Computed properties of Ag2Nb4O11 (C2/m)

Ag2Nb4O11 was modelled from Li2Nb4O11 (C2/m) by replacing Li by Ag.

How was it computed?
The geometry is from PBEsol (420 eV cutoff) under symmetry constraints. Single-point runs followed with the hybrid PBE0. Values from the machine-learned potential SevenNet-0+D3(BJ) and r2SCAN+rVV10 follow a separate relaxation.

Computing times, on virtual CPUs of a shared Intel Xeon (Granite Rapids) server
Method | k-points | One run
PBEsol | 6×6×6 | 2.8 min on 2 CPUs
r2SCAN+rVV10 | 6×6×6 | 2.4 min on 2 CPUs
PBE0 | 3×3×3 | 3.9 min on 2 CPUs
SevenNet-0+D3(BJ) | n/a | under 1 s on 1 CPU
One run is the wall time to compute the 17-atom cell from scratch, at fixed geometry with those k-points, plus any analysis of its bands, orbitals and charges, which differs between methods.

A machine-learned potential finds that this structure, once disturbed, distorts and gains at least 9 meV per atom.

Where are the atoms?
The crystal is monoclinic, C2/m (No. 12), with a = 15.744 Å, b = 3.780 Å, c = 9.469 Å, β = 125.3°. Its sites are Ag 4i (0.0957, 0, 0.687); O 4i (0.1705, 0, 0.415), 4i (0.6522, 0, 0.213), 4i (0.8317, 0, 0.026), 4i (0.3111, 0, 0.336), 4i (0.5007, 0, 0.327), 2a (0, 0, 0); Nb 4i (0.1491, 0, 0.136), 4i (0.3634, 0, 0.572). Nb has 5 O at 1.73 to 2.19 Å; Ag has 5 O at 2.25 to 2.48 Å.

What does the calculation predict?
Property | PBEsol | PBE0 | SevenNet-0+D3(BJ) | r2SCAN+rVV10
Band gap (eV) | 1.59 | 3.81 | n/a | 1.96
Formation energy (eV/atom) | −2.194 | n/a | −2.082 | −2.407
Volume per atom (Å³) | 13.53 | n/a | 14.39 | 13.53
Highest TO phonon at Γ (cm⁻¹) | 952 | n/a | 937 | n/a

In PBEsol the gap is nearly direct; the valence edge is mainly Ag d and O p; the conduction edge is mainly Nb d.

What is known of its stability?
At 0 K, PBEsol finds it unstable against strain.